Relaxed structures: CdZn4S5

Shear strain was applied to CdZn4S5 between [0001] and [1-100]. The strain is the decrease of the right angle between them, in hundredths of a radian. Indices refer to the conventional cell of the ordered crystal (R3m). Only the atoms relaxed in the strained cells.

CdZn4S5 (R3m), +1.5% shear strain between [0001] and [1-100], relaxed in PBEsol (VASP):
{"group": "Cm", "cell": {"a": 6.654, "b": 3.842, "c": 15.982, "beta": 97.12}, "sites": [["Cd", "2a", 0.3656, 0.5, 0.6039], ["S", "2a", 0.0117, 0.5, 0.5358], ["S", "2a", 0.0503, 0, 0.1496], ["S", "2a", 0.2799, 0.5, 0.3429], ["S", "2a", 0.3204, 0, 0.9562], ["S", "2a", 0.4235, 0.5, 0.7619], ["Zn", "2a", 0.0014, 0, 0.0034], ["Zn", "2a", 0.2315, 0.5, 0.1967], ["Zn", "2a", 0.2716, 0, 0.8097], ["Zn", "2a", 0.4608, 0, 0.39]]}

CdZn4S5 (R3m), +3% shear strain between [0001] and [1-100], relaxed in PBEsol (VASP):
{"group": "Cm", "cell": {"a": 6.654, "b": 3.842, "c": 15.95, "beta": 96.27}, "sites": [["Cd", "2a", 0.362, 0.5, 0.604], ["S", "2a", 0.0105, 0.5, 0.5358], ["S", "2a", 0.051, 0, 0.1496], ["S", "2a", 0.279, 0.5, 0.343], ["S", "2a", 0.3224, 0, 0.9561], ["S", "2a", 0.4267, 0.5, 0.7618], ["Zn", "2a", 0.0021, 0, 0.0034], ["Zn", "2a", 0.2308, 0.5, 0.1967], ["Zn", "2a", 0.2736, 0, 0.8096], ["Zn", "2a", 0.4587, 0, 0.39]]}

CdZn4S5 (R3m), +4.5% shear strain between [0001] and [1-100], relaxed in PBEsol (VASP):
{"group": "Cm", "cell": {"a": 6.655, "b": 3.842, "c": 15.919, "beta": 95.42}, "sites": [["Cd", "2a", 0.3589, 0.5, 0.6041], ["S", "2a", 0.0095, 0.5, 0.5358], ["S", "2a", 0.0516, 0, 0.1495], ["S", "2a", 0.2779, 0.5, 0.343], ["S", "2a", 0.3245, 0, 0.9561], ["S", "2a", 0.4298, 0.5, 0.7617], ["Zn", "2a", 0.0027, 0, 0.0034], ["Zn", "2a", 0.23, 0.5, 0.1967], ["Zn", "2a", 0.2756, 0, 0.8096], ["Zn", "2a", 0.4562, 0, 0.3901]]}
